Orthorhombic Cd2Sn2S2TeSe from first principles

Cd2Sn2S2TeSe was built from PbSnSTe (Pmm2; itself made from PbS by substitution) by making a 2 + 2 superlattice of Te and Se (001) planes (on the ordered crystal's own axes), then replacing Pb by Cd.

We optimised the atoms and lattice with plane-wave PBE in VASP, keeping the symmetry. We then ran LAK (VASP) on the result. For comparison we relaxed it with the machine-learned potential MACE-MPA-0.

Computing times, on virtual CPUs of a shared server
Method | k-points | One run
PBE (VASP) | 7×5×2 | 3.5 min on 8 CPUs
LAK (VASP) | 7×5×2 | 10 min on 6 CPUs
HSE06 (VASP) | 4×3×1 | 9 min on 8 CPUs
MACE-MPA-0 | n/a | under 1 s on 1 CPU
One run is the wall time to compute the 16-atom cell from scratch, at fixed geometry with those k-points, plus any analysis of its bands, orbitals and charges, which differs between methods.

A machine-learned potential finds that this structure, once disturbed, distorts and gains at least 43 meV per atom. The density of states is a broadened average over interpolated bands, and can be 20% or more from the value at the Fermi level itself. The formation energy's elemental references include the S8 molecule.

data_Cd2Sn2S2TeSe
_symmetry_space_group_name_H-M 'Pmm2'
_symmetry_Int_Tables_number 25
_cell_length_a 4.106
_cell_length_b 6.029
_cell_length_c 16.684
_cell_angle_alpha 90
_cell_angle_beta 90
_cell_angle_gamma 90
loop_
_atom_site_label
_atom_site_fract_x
_atom_site_fract_y
_atom_site_fract_z
S1 0 0.5 0.0568
S2 0 0.5 0.3061
S3 0 0.5 0.5546
S4 0 0.5 0.8051
Sn1 0.5 0.5 0.1965
Sn2 0.5 0.5 0.4437
Sn3 0.5 0.5 0.6959
Sn4 0.5 0.5 0.9481
Se1 0.5 0 0.1917
Se2 0.5 0 0.4314
Te1 0.5 0 0.6802
Te2 0.5 0 0.9411
Cd1 0 0 0.0742
Cd2 0 0 0.3128
Cd3 0 0 0.55
Cd4 0 0 0.8118

Method | Formation energy (eV/atom) | Volume per atom (Å³) | Density of states within 0.4 eV of E_F (states/eV per atom)
PBE | −0.373 | 25.81 | 0.19
MACE-MPA-0 | −0.391 | 25.93 | n/a
LAK | n/a | n/a | 0.15

It has no band gap in PBE.

At 0 K, MACE-MPA-0 finds it unstable, with imaginary vibration at the zone centre (down to 80i cm⁻¹).